Relaxed structures: HfTiNbSn

In HfTiNbSn, every Nb atom was replaced by Zr, Ta or W. Each began in the structure of HfTiNbSn, and the atoms and the lattice relaxed within its symmetry.

HfTiNbSn (P4mm), relaxed in SOGGA (VASP):
{"group": "P4mm", "cell": {"a": 3.472, "c": 6.232}, "sites": [["Hf", "1a", 0, 0, 0.9993], ["Nb", "1b", 0.5, 0.5, 0.2432], ["Sn", "1b", 0.5, 0.5, 0.722], ["Ti", "1a", 0, 0, 0.4723]]}

HfTiNbSn (P4mm), relaxed in LDA (SIESTA):
{"group": "P4mm", "cell": {"a": 3.451, "c": 6.21}, "sites": [["Hf", "1a", 0, 0, 0.0007], ["Nb", "1b", 0.5, 0.5, 0.2424], ["Sn", "1b", 0.5, 0.5, 0.7223], ["Ti", "1a", 0, 0, 0.4714]]}

HfTiZrSn (P4mm), relaxed in PBEsol (our DFT code):
{"group": "P4mm", "cell": {"a": 3.57, "c": 6.324}, "sites": [["Hf", "1a", 0, 0, 0.9803], ["Sn", "1b", 0.5, 0.5, 0.7223], ["Ti", "1a", 0, 0, 0.4922], ["Zr", "1b", 0.5, 0.5, 0.242]]}

HfTiZrSn (P4mm), relaxed in SOGGA (VASP):
{"group": "P4mm", "cell": {"a": 3.557, "c": 6.322}, "sites": [["Hf", "1a", 0, 0, 0.9798], ["Sn", "1b", 0.5, 0.5, 0.7224], ["Ti", "1a", 0, 0, 0.4927], ["Zr", "1b", 0.5, 0.5, 0.242]]}

HfTiZrSn (P4mm), relaxed in r2SCAN+SOC (our DFT code):
{"group": "P4mm", "cell": {"a": 3.603, "c": 6.422}, "sites": [["Hf", "1a", 0, 0, 0.978], ["Sn", "1b", 0.5, 0.5, 0.7221], ["Ti", "1a", 0, 0, 0.4943], ["Zr", "1b", 0.5, 0.5, 0.2425]]}

HfTiZrSn (P4mm), relaxed in HSE06 (our DFT code):
{"group": "P4mm", "cell": {"a": 3.578, "c": 6.534}, "sites": [["Hf", "1a", 0, 0, 0.9776], ["Sn", "1b", 0.5, 0.5, 0.7177], ["Ti", "1a", 0, 0, 0.4953], ["Zr", "1b", 0.5, 0.5, 0.2463]]}

HfTiZrSn (P4mm), relaxed in LDA (SIESTA):
{"group": "P4mm", "cell": {"a": 3.542, "c": 6.257}, "sites": [["Hf", "1a", 0, 0, 0.9824], ["Sn", "1b", 0.5, 0.5, 0.7233], ["Ti", "1a", 0, 0, 0.4904], ["Zr", "1b", 0.5, 0.5, 0.2409]]}

HfTiTaSn (P4mm), relaxed in PBEsol (our DFT code):
{"group": "P4mm", "cell": {"a": 3.473, "c": 6.276}, "sites": [["Hf", "1a", 0, 0, 0.9978], ["Sn", "1b", 0.5, 0.5, 0.7211], ["Ta", "1b", 0.5, 0.5, 0.2446], ["Ti", "1a", 0, 0, 0.4735]]}

HfTiTaSn (P4mm), relaxed in SOGGA (VASP):
{"group": "P4mm", "cell": {"a": 3.465, "c": 6.26}, "sites": [["Hf", "1a", 0, 0, 0.9973], ["Sn", "1b", 0.5, 0.5, 0.7213], ["Ta", "1b", 0.5, 0.5, 0.2444], ["Ti", "1a", 0, 0, 0.4739]]}

HfTiTaSn (P4mm), relaxed in r2SCAN+SOC (our DFT code):
{"group": "P4mm", "cell": {"a": 3.5, "c": 6.325}, "sites": [["Hf", "1a", 0, 0, 0.9973], ["Sn", "1b", 0.5, 0.5, 0.7213], ["Ta", "1b", 0.5, 0.5, 0.2447], ["Ti", "1a", 0, 0, 0.4736]]}

HfTiTaSn (P4mm), relaxed in HSE06 (our DFT code):
{"group": "P4mm", "cell": {"a": 3.491, "c": 6.36}, "sites": [["Hf", "1a", 0, 0, 0.9974], ["Sn", "1b", 0.5, 0.5, 0.7193], ["Ta", "1b", 0.5, 0.5, 0.2466], ["Ti", "1a", 0, 0, 0.4736]]}

HfTiTaSn (P4mm), relaxed in LDA (SIESTA):
{"group": "P4mm", "cell": {"a": 3.437, "c": 6.243}, "sites": [["Hf", "1a", 0, 0, 0.9993], ["Sn", "1b", 0.5, 0.5, 0.7216], ["Ta", "1b", 0.5, 0.5, 0.2437], ["Ti", "1a", 0, 0, 0.4723]]}

HfTiWSn (P4mm), relaxed in PBEsol (our DFT code):
{"group": "P4mm", "cell": {"a": 3.402, "c": 6.261}, "sites": [["Hf", "1a", 0, 0, 0.0042], ["Sn", "1b", 0.5, 0.5, 0.7201], ["Ti", "1a", 0, 0, 0.4677], ["W", "1b", 0.5, 0.5, 0.245]]}

HfTiWSn (P4mm), relaxed in SOGGA (VASP):
{"group": "P4mm", "cell": {"a": 3.395, "c": 6.238}, "sites": [["Hf", "1a", 0, 0, 0.0037], ["Sn", "1b", 0.5, 0.5, 0.7203], ["Ti", "1a", 0, 0, 0.4682], ["W", "1b", 0.5, 0.5, 0.2447]]}

HfTiWSn (P4mm), relaxed in r2SCAN+SOC (our DFT code):
{"group": "P4mm", "cell": {"a": 3.432, "c": 6.285}, "sites": [["Hf", "1a", 0, 0, 0.0034], ["Sn", "1b", 0.5, 0.5, 0.7206], ["Ti", "1a", 0, 0, 0.4684], ["W", "1b", 0.5, 0.5, 0.2445]]}

HfTiWSn (P4mm), relaxed in HSE06 (our DFT code):
{"group": "P4mm", "cell": {"a": 3.431, "c": 6.276}, "sites": [["Hf", "1a", 0, 0, 0.0037], ["Sn", "1b", 0.5, 0.5, 0.7193], ["Ti", "1a", 0, 0, 0.4681], ["W", "1b", 0.5, 0.5, 0.2458]]}

HfTiWSn (P4mm), relaxed in LDA (SIESTA):
{"group": "P4mm", "cell": {"a": 3.371, "c": 6.243}, "sites": [["Hf", "1a", 0, 0, 0.0057], ["Sn", "1b", 0.5, 0.5, 0.7206], ["Ti", "1a", 0, 0, 0.4664], ["W", "1b", 0.5, 0.5, 0.2442]]}

HfTiZrSn (P4mm), held on the lattice of HfTiNbSn, relaxed in r2SCAN (our DFT code):
{"group": "P4mm", "cell": {"a": 3.516, "c": 6.314}, "sites": [["Hf", "1a", 0, 0, 0.9788], ["Sn", "1b", 0.5, 0.5, 0.7217], ["Ti", "1a", 0, 0, 0.4935], ["Zr", "1b", 0.5, 0.5, 0.2428]]}

HfTiZrSn (P4mm), held on the lattice of HfTiNbSn, relaxed in PBEsol (our DFT code):
{"group": "P4mm", "cell": {"a": 3.484, "c": 6.249}, "sites": [["Hf", "1a", 0, 0, 0.9811], ["Sn", "1b", 0.5, 0.5, 0.7218], ["Ti", "1a", 0, 0, 0.4912], ["Zr", "1b", 0.5, 0.5, 0.2428]]}

HfTiZrSn (P4mm), held on the lattice of HfTiNbSn, relaxed in SOGGA (VASP):
{"group": "P4mm", "cell": {"a": 3.472, "c": 6.232}, "sites": [["Hf", "1a", 0, 0, 0.9807], ["Sn", "1b", 0.5, 0.5, 0.722], ["Ti", "1a", 0, 0, 0.4915], ["Zr", "1b", 0.5, 0.5, 0.2427]]}

HfTiZrSn (P4mm), held on the lattice of HfTiNbSn, relaxed in r2SCAN+SOC (our DFT code):
{"group": "P4mm", "cell": {"a": 3.516, "c": 6.304}, "sites": [["Hf", "1a", 0, 0, 0.9786], ["Sn", "1b", 0.5, 0.5, 0.722], ["Ti", "1a", 0, 0, 0.4936], ["Zr", "1b", 0.5, 0.5, 0.2427]]}

HfTiZrSn (P4mm), held on the lattice of HfTiNbSn, relaxed in HSE06 (our DFT code):
{"group": "P4mm", "cell": {"a": 3.504, "c": 6.338}, "sites": [["Hf", "1a", 0, 0, 0.9781], ["Sn", "1b", 0.5, 0.5, 0.7195], ["Ti", "1a", 0, 0, 0.4941], ["Zr", "1b", 0.5, 0.5, 0.2453]]}

HfTiZrSn (P4mm), held on the lattice of HfTiNbSn, relaxed in LDA (SIESTA):
{"group": "P4mm", "cell": {"a": 3.451, "c": 6.211}, "sites": [["Hf", "1a", 0, 0, 0.9827], ["Sn", "1b", 0.5, 0.5, 0.7224], ["Ti", "1a", 0, 0, 0.4898], ["Zr", "1b", 0.5, 0.5, 0.242]]}
